Tetragonal Nb2W2C3 from first principles

The starting structure is that of Nb4N3 (I4/mmm), with half of the Nb replaced by W and N replaced by C in one ordered arrangement.

How was it computed?
Structure relaxed by PBEsol in our DFT code. Relaxed separately: the machine-learned potential SevenNet-0 and PBE (VASP).

Computing times, on virtual CPUs of a shared Intel Xeon (Granite Rapids) server
Method | k-points | One run
PBEsol (our DFT code) | 12×12×12 | 58 s on 1 CPU
PBE (VASP) | 12×12×12 | not given
r2SCAN (our DFT code) | 12×12×12 | 2.3 min on 1 CPU
SevenNet-0 | n/a | under 1 s on 1 CPU
One run is the wall time to compute the 7-atom cell from scratch, at fixed geometry with those k-points, plus any analysis of its bands, orbitals and charges, which differs between methods.

The density of states is a broadened average over interpolated bands, and can be 20% or more from the value at the Fermi level itself. The formation energy's elemental references include diamond-cubic C.

Where are the atoms?
data_Nb2W2C3
_symmetry_space_group_name_H-M 'I4/mmm'
_symmetry_Int_Tables_number 139
_cell_length_a 4.339
_cell_length_b 4.339
_cell_length_c 8.752
_cell_angle_alpha 90
_cell_angle_beta 90
_cell_angle_gamma 90
loop_
_atom_site_label
_atom_site_fract_x
_atom_site_fract_y
_atom_site_fract_z
C1 0 0.5 0.25
C2 0 0 0
Nb1 0 0.5 0
W1 0 0 0.2361

What is known of its stability?
At 0 K, PBEsol finds an imaginary vibration in a supercell of 189 atoms, which may only come from too few k-points, though r2SCAN in our DFT code finds no imaginary vibration at the zone centre.

What does the calculation predict?
Property | PBEsol | SevenNet-0 | PBE
Formation energy (eV/atom) | −0.246 | −0.277 | −0.178
Volume per atom (Å³) | 11.77 | 12.30 | 12.13
Bulk modulus (GPa) | 306 | 322 | n/a
Density of states at E_F (states/eV per atom) | 0.51 | n/a | 0.53
Shear modulus (GPa) | 175 | 77 | n/a
Debye temperature from elasticity (K) | 558 | 379 | n/a
Highest phonon at Γ (cm⁻¹) | 722 | 585 | n/a

It has no band gap in PBEsol, and the states at the Fermi level are mainly Nb d and W d.